Relaxed structures: TaWSSe3

A uniaxial stress strained TaWSSe3 along [11-20]. Positive strain is tensile. The atoms and the rest of the lattice relaxed, so that the only stress is the imposed one.

TaWSSe3 (P3m1), relaxed in PBE+D3(BJ) (VASP):
{"group": "P3m1", "cell": {"a": 3.319, "c": 12.546}, "sites": [["S", "1a", 0, 0, 0.1234], ["Se", "1a", 0, 0, 0.3774], ["Se", "1c", "2/3", "1/3", 0.615], ["Se", "1c", "2/3", "1/3", 0.8891], ["Ta", "1a", 0, 0, 0.7522], ["W", "1c", "2/3", "1/3", 0.243]]}

TaWSSe3 (P3m1), -1.5% uniaxial strain along [11-20], relaxed in PBE+D3(BJ) (VASP):
{"group": "Cm", "cell": {"a": 5.77, "b": 3.269, "c": 12.564, "beta": 90.0}, "sites": [["S", "2a", 0.0018, 0, 0.877], ["Se", "2a", 0.0017, 0, 0.6224], ["Se", "2a", 0.3315, 0, 0.3853], ["Se", "2a", 0.3315, 0, 0.1105], ["Ta", "2a", 0.4995, 0.5, 0.2478], ["W", "2a", 0.3339, 0, 0.757]]}

TaWSSe3 (P3m1), -3% uniaxial strain along [11-20], relaxed in PBE+D3(BJ) (VASP):
{"group": "Cm", "cell": {"a": 5.789, "b": 3.219, "c": 12.594, "beta": 90.01}, "sites": [["S", "2a", 0.0039, 0, 0.8774], ["Se", "2a", 0.0035, 0, 0.6223], ["Se", "2a", 0.3294, 0, 0.1101], ["Se", "2a", 0.3295, 0, 0.3855], ["Ta", "2a", 0.4989, 0.5, 0.2476], ["W", "2a", 0.3348, 0, 0.7572]]}

TaWSSe3 (P3m1), -4.5% uniaxial strain along [11-20], relaxed in PBE+D3(BJ) (VASP):
{"group": "Cm", "cell": {"a": 5.809, "b": 3.169, "c": 12.631, "beta": 90.0}, "sites": [["S", "2a", 0.0054, 0, 0.1224], ["Se", "2a", 0.0051, 0, 0.3778], ["Se", "2a", 0.3276, 0, 0.614], ["Se", "2a", 0.3277, 0, 0.8905], ["Ta", "2a", 0.4991, 0.5, 0.7525], ["W", "2a", 0.3352, 0, 0.2428]]}

TaWSSe3 (P3m1), -4.5% uniaxial strain along [11-20], other dimensions held, relaxed in PBE+D3(BJ) (VASP):
{"group": "Cm", "cell": {"a": 5.748, "b": 3.169, "c": 12.546, "beta": 90.0}, "sites": [["S", "2a", 0.0045, 0, 0.8788], ["Se", "2a", 0.0042, 0, 0.6209], ["Se", "2a", 0.3285, 0, 0.3872], ["Se", "2a", 0.3286, 0, 0.1082], ["Ta", "2a", 0.4993, 0.5, 0.2476], ["W", "2a", 0.3348, 0, 0.7573]]}
